Trigonal Pb4HgSnTe6 from first principles

Pb4HgSnTe6 was derived from Pb4CdSnTe6 (P-3m1; itself made from PbTe by substitution) by replacing Cd by Hg.

Method
The geometry is from PBE (our DFT code, 420 eV cutoff) under symmetry constraints. Single-point runs followed with the hybrid PBE0 (VASP). Values from the machine-learned potential MACE-MPA-0 follow a separate relaxation.

Computing times, on virtual CPUs of a shared Intel Xeon (Granite Rapids) server
Method | k-points | One run
PBE (our DFT code) | 6×6×1 | 77 s on 1 CPU
r2SCAN+SOC (our DFT code) | 6×6×1 | 5.3 min on 2 CPUs
PBE0 (VASP) | 3×3×1 | not given
MACE-MPA-0 | n/a | under 1 s on 1 CPU
One run is the wall time to compute the 12-atom cell from scratch, at fixed geometry with those k-points, plus any analysis of its bands, orbitals and charges, which differs between methods.

A machine-learned potential finds that this structure, once disturbed, distorts and gains at least 15 meV per atom. The PBE0 k-mesh misses a band edge, which was reached by a step of 0.48 eV along the PBE bands. Spin-orbit coupling is left out of the properties listed below, though the crystal holds Hg, Pb and Te.

Properties
Property | Method and value
Band gap (eV) | PBE gives 0.16, PBE0 gives 1.01
Formation energy (eV/atom) | PBE gives −0.311, MACE-MPA-0 gives −0.339
Volume per atom (Å³) | PBE gives 33.88, MACE-MPA-0 gives 33.87
Highest TO phonon at Γ (cm⁻¹) | PBE gives 121, MACE-MPA-0 gives 135

Stability
At 0 K, PBE finds it unstable against strain.

Structure
Trigonal, P-3m1 (No. 164), with a = 4.582 Å, c = 22.363 Å
Hg 1a (0, 0, 0)
Sn 1b (0, 0, 1/2)
Te 2d (1/3, 2/3, 0.4193), 2c (0, 0, 0.2473), 2d (2/3, 1/3, 0.0756)
Pb 2d (2/3, 1/3, 0.3318), 2d (1/3, 2/3, 0.1602)

Sn has 6 Te at 3.20 Å; Hg has 6 Te at 3.14 Å.